Mn6PbGe (P-6m2)

Mn6PbGe was built from V6SnGe (P-6m2; itself made from Mn3Sn by substitution) by replacing Sn by Pb, then replacing V by Mn.

Method
We optimised the atoms and lattice with plane-wave PBEsol in GPAW, keeping the symmetry. For comparison we relaxed it with the machine-learned potential SevenNet-0.

Computing times, on virtual CPUs of a shared server
Method | k-points | One run
PBEsol (GPAW) | 8×8×8 | 2.7 min on 8 CPUs
SevenNet-0 | n/a | under 1 s on 1 CPU
One run is the wall time to compute the 8-atom cell from scratch, at fixed geometry with those k-points, plus any analysis of its bands, orbitals and charges, which differs between methods.

The density of states is a broadened average over interpolated bands, and can be 20% or more from the value at the Fermi level itself. The formation energy's elemental references include antiferromagnetic fcc Mn. Bulk Mn6PbGe was computed with parallel spins. At its relaxed geometry under PBEsol, one antiparallel start ends within 15 meV per magnetic atom, so the true order is left open.

Structure
The crystal is hexagonal (P-6m2). Its primitive cell in extended XYZ format, in Å:
8
Lattice="5.3092 0 0 -2.6546 4.5979 0 0 0 4.203" pbc="T T T"
Mn 2.655 3.236 2.102
Mn 1.179 0.681 2.102
Mn 4.13 0.681 2.102
Mn 0 1.48 0
Mn 1.373 3.858 0
Mn -1.373 3.858 0
Ge 0 3.065 2.102
Pb 2.655 1.533 0

Stability
At 0 K, SevenNet-0 finds it unstable, with imaginary vibration in a supercell of 64 atoms (down to 236i cm⁻¹). In PBEsol it is unstable against its elements.

Properties
Formation energy (eV/atom): PBEsol gives 0.227, SevenNet-0 gives 0.266
Spin moment per atom (μB): PBEsol gives 1.20
Volume per atom (Å³): PBEsol gives 12.83, SevenNet-0 gives 13.72
Bulk modulus (GPa): SevenNet-0 gives 141
Density of states at E_F (states/eV per atom): PBEsol gives 1.08

It has no band gap in PBEsol, and the states at the Fermi level are mainly Mn d.